Relaxed structures: AgInSe2

In AgInSe2, every In atom was replaced by Al, Sc, Ga or Tl. Each began in the structure of AgInSe2, and the atoms and the lattice relaxed within its symmetry.

AgInSe2 (R-3m), relaxed in PBEsol+D3(BJ) (GPAW):
{"group": "R-3m", "cell": {"a": 3.889, "c": 19.06}, "sites": [["Ag", "3a", 0, 0, 0], ["In", "3b", 0, 0, 0.5], ["Se", "6c", 0, 0, 0.2508]]}

AgInSe2 (R-3m), relaxed in r2SCAN+D3(BJ) (our DFT code):
{"group": "R-3m", "cell": {"a": 3.94, "c": 19.728}, "sites": [["Ag", "3a", 0, 0, 0], ["In", "3b", 0, 0, 0.5], ["Se", "6c", 0, 0, 0.2469]]}

AgInSe2 (R-3m), relaxed in rMS-RPBEl (VASP):
{"group": "R-3m", "cell": {"a": 3.983, "c": 19.867}, "sites": [["Ag", "3a", 0, 0, 0], ["In", "3b", 0, 0, 0.5], ["Se", "6c", 0, 0, 0.2473]]}

AgAlSe2 (R-3m), unstable to distortion according to a learned potential, relaxed in r2SCAN (our DFT code):
{"group": "R-3m", "cell": {"a": 3.717, "c": 20.117}, "sites": [["Ag", "3a", 0, 0, 0], ["Al", "3b", 0, 0, 0.5], ["Se", "6c", 0, 0, 0.2375]]}

AgAlSe2 (R-3m), unstable to distortion according to a learned potential, relaxed in PBEsol (our DFT code):
{"group": "R-3m", "cell": {"a": 3.699, "c": 19.653}, "sites": [["Ag", "3a", 0, 0, 0], ["Al", "3b", 0, 0, 0.5], ["Se", "6c", 0, 0, 0.2396]]}

AgAlSe2 (R-3m), unstable to distortion according to a learned potential, relaxed in r2SCAN+D3(BJ) (our DFT code):
{"group": "R-3m", "cell": {"a": 3.694, "c": 19.953}, "sites": [["Ag", "3a", 0, 0, 0], ["Al", "3b", 0, 0, 0.5], ["Se", "6c", 0, 0, 0.2379]]}

AgAlSe2 (R-3m), unstable to distortion according to a learned potential, relaxed in rMS-RPBEl (VASP):
{"group": "R-3m", "cell": {"a": 3.728, "c": 20.208}, "sites": [["Ag", "3a", 0, 0, 0], ["Al", "3b", 0, 0, 0.5], ["Se", "6c", 0, 0, 0.2374]]}

AgAlSe2 (R-3m), unstable to distortion according to a learned potential, relaxed in HSE06 (our DFT code):
{"group": "R-3m", "cell": {"a": 3.706, "c": 20.262}, "sites": [["Ag", "3a", 0, 0, 0], ["Al", "3b", 0, 0, 0.5], ["Se", "6c", 0, 0, 0.2367]]}

AgAlSe2 (R-3m), unstable to distortion according to a learned potential, relaxed in LDA (CP2K):
{"group": "R-3m", "cell": {"a": 3.683, "c": 19.414}, "sites": [["Ag", "3a", 0, 0, 0], ["Al", "3b", 0, 0, 0.5], ["Se", "6c", 0, 0, 0.2401]]}

AgScSe2 (R-3m), unstable to distortion according to a learned potential, relaxed in r2SCAN+D3(BJ) (our DFT code):
{"group": "R-3m", "cell": {"a": 3.908, "c": 19.555}, "sites": [["Ag", "3a", 0, 0, 0], ["Sc", "3b", 0, 0, 0.5], ["Se", "6c", 0, 0, 0.2439]]}

AgScSe2 (R-3m), unstable to distortion according to a learned potential, relaxed in rMS-RPBEl (VASP):
{"group": "R-3m", "cell": {"a": 3.965, "c": 19.766}, "sites": [["Ag", "3a", 0, 0, 0], ["Sc", "3b", 0, 0, 0.5], ["Se", "6c", 0, 0, 0.2439]]}

AgScSe2 (R-3m), unstable to distortion according to a learned potential, relaxed in HSE06 (our DFT code):
{"group": "R-3m", "cell": {"a": 3.925, "c": 19.919}, "sites": [["Ag", "3a", 0, 0, 0], ["Sc", "3b", 0, 0, 0.5], ["Se", "6c", 0, 0, 0.2425]]}

AgScSe2 (R-3m), unstable to distortion according to a learned potential, relaxed in LDA (CP2K):
{"group": "R-3m", "cell": {"a": 3.871, "c": 18.929}, "sites": [["Ag", "3a", 0, 0, 0], ["Sc", "3b", 0, 0, 0.5], ["Se", "6c", 0, 0, 0.2456]]}

AgGaSe2 (R-3m), unstable to distortion according to a learned potential, relaxed in r2SCAN (our DFT code):
{"group": "R-3m", "cell": {"a": 3.774, "c": 19.766}, "sites": [["Ag", "3a", 0, 0, 0], ["Ga", "3b", 0, 0, 0.5], ["Se", "6c", 0, 0, 0.2406]]}

AgGaSe2 (R-3m), unstable to distortion according to a learned potential, relaxed in PBEsol (our DFT code):
{"group": "R-3m", "cell": {"a": 3.767, "c": 19.131}, "sites": [["Ag", "3a", 0, 0, 0], ["Ga", "3b", 0, 0, 0.5], ["Se", "6c", 0, 0, 0.2441]]}

AgGaSe2 (R-3m), unstable to distortion according to a learned potential, relaxed in r2SCAN+D3(BJ) (our DFT code):
{"group": "R-3m", "cell": {"a": 3.751, "c": 19.601}, "sites": [["Ag", "3a", 0, 0, 0], ["Ga", "3b", 0, 0, 0.5], ["Se", "6c", 0, 0, 0.241]]}

AgGaSe2 (R-3m), unstable to distortion according to a learned potential, relaxed in rMS-RPBEl (VASP):
{"group": "R-3m", "cell": {"a": 3.8, "c": 19.637}, "sites": [["Ag", "3a", 0, 0, 0], ["Ga", "3b", 0, 0, 0.5], ["Se", "6c", 0, 0, 0.2419]]}

AgGaSe2 (R-3m), unstable to distortion according to a learned potential, relaxed in HSE06 (our DFT code):
{"group": "R-3m", "cell": {"a": 3.756, "c": 20.085}, "sites": [["Ag", "3a", 0, 0, 0], ["Ga", "3b", 0, 0, 0.5], ["Se", "6c", 0, 0, 0.2388]]}

AgGaSe2 (R-3m), unstable to distortion according to a learned potential, relaxed in LDA (CP2K):
{"group": "R-3m", "cell": {"a": 3.75, "c": 18.936}, "sites": [["Ag", "3a", 0, 0, 0], ["Ga", "3b", 0, 0, 0.5], ["Se", "6c", 0, 0, 0.2448]]}

AgTlSe2 (R-3m), relaxed in r2SCAN (our DFT code):
{"group": "R-3m", "cell": {"a": 4.058, "c": 19.656}, "sites": [["Ag", "3a", 0, 0, 0], ["Se", "6c", 0, 0, 0.2565], ["Tl", "3b", 0, 0, 0.5]]}

AgTlSe2 (R-3m), relaxed in PBEsol+D3(BJ) (GPAW):
{"group": "R-3m", "cell": {"a": 3.956, "c": 19.109}, "sites": [["Ag", "3a", 0, 0, 0], ["Se", "6c", 0, 0, 0.2586], ["Tl", "3b", 0, 0, 0.5]]}

AgTlSe2 (R-3m), relaxed in r2SCAN+D3(BJ) (our DFT code):
{"group": "R-3m", "cell": {"a": 4.03, "c": 19.524}, "sites": [["Ag", "3a", 0, 0, 0], ["Se", "6c", 0, 0, 0.2563], ["Tl", "3b", 0, 0, 0.5]]}

AgTlSe2 (R-3m), relaxed in rMS-RPBEl (VASP):
{"group": "R-3m", "cell": {"a": 4.07, "c": 19.7}, "sites": [["Ag", "3a", 0, 0, 0], ["Se", "6c", 0, 0, 0.2591], ["Tl", "3b", 0, 0, 0.5]]}

AgTlSe2 (R-3m), relaxed in HSE06 (our DFT code):
{"group": "R-3m", "cell": {"a": 4.037, "c": 19.777}, "sites": [["Ag", "3a", 0, 0, 0], ["Se", "6c", 0, 0, 0.252], ["Tl", "3b", 0, 0, 0.5]]}

AgTlSe2 (R-3m), relaxed in LDA (CP2K):
{"group": "R-3m", "cell": {"a": 3.983, "c": 19.327}, "sites": [["Ag", "3a", 0, 0, 0], ["Se", "6c", 0, 0, 0.2595], ["Tl", "3b", 0, 0, 0.5]]}

AgGaSe2 (R-3m), held on the lattice of AgInSe2, relaxed in r2SCAN (our DFT code):
{"group": "R-3m", "cell": {"a": 3.964, "c": 19.898}, "sites": [["Ag", "3a", 0, 0, 0], ["Ga", "3b", 0, 0, 0.5], ["Se", "6c", 0, 0, 0.2399]]}

AgGaSe2 (R-3m), held on the lattice of AgInSe2, relaxed in PBEsol (our DFT code):
{"group": "R-3m", "cell": {"a": 3.94, "c": 19.329}, "sites": [["Ag", "3a", 0, 0, 0], ["Ga", "3b", 0, 0, 0.5], ["Se", "6c", 0, 0, 0.2439]]}

AgGaSe2 (R-3m), held on the lattice of AgInSe2, relaxed in r2SCAN+D3(BJ) (our DFT code):
{"group": "R-3m", "cell": {"a": 3.94, "c": 19.726}, "sites": [["Ag", "3a", 0, 0, 0], ["Ga", "3b", 0, 0, 0.5], ["Se", "6c", 0, 0, 0.2404]]}

AgGaSe2 (R-3m), held on the lattice of AgInSe2, relaxed in rMS-RPBEl (VASP):
{"group": "R-3m", "cell": {"a": 3.983, "c": 19.861}, "sites": [["Ag", "3a", 0, 0, 0], ["Ga", "3b", 0, 0, 0.5], ["Se", "6c", 0, 0, 0.2409]]}

AgGaSe2 (R-3m), held on the lattice of AgInSe2, relaxed in HSE06 (our DFT code):
{"group": "R-3m", "cell": {"a": 3.953, "c": 20.124}, "sites": [["Ag", "3a", 0, 0, 0], ["Ga", "3b", 0, 0, 0.5], ["Se", "6c", 0, 0, 0.2376]]}

AgGaSe2 (R-3m), held on the lattice of AgInSe2, relaxed in LDA (CP2K):
{"group": "R-3m", "cell": {"a": 3.917, "c": 19.146}, "sites": [["Ag", "3a", 0, 0, 0], ["Ga", "3b", 0, 0, 0.5], ["Se", "6c", 0, 0, 0.2449]]}
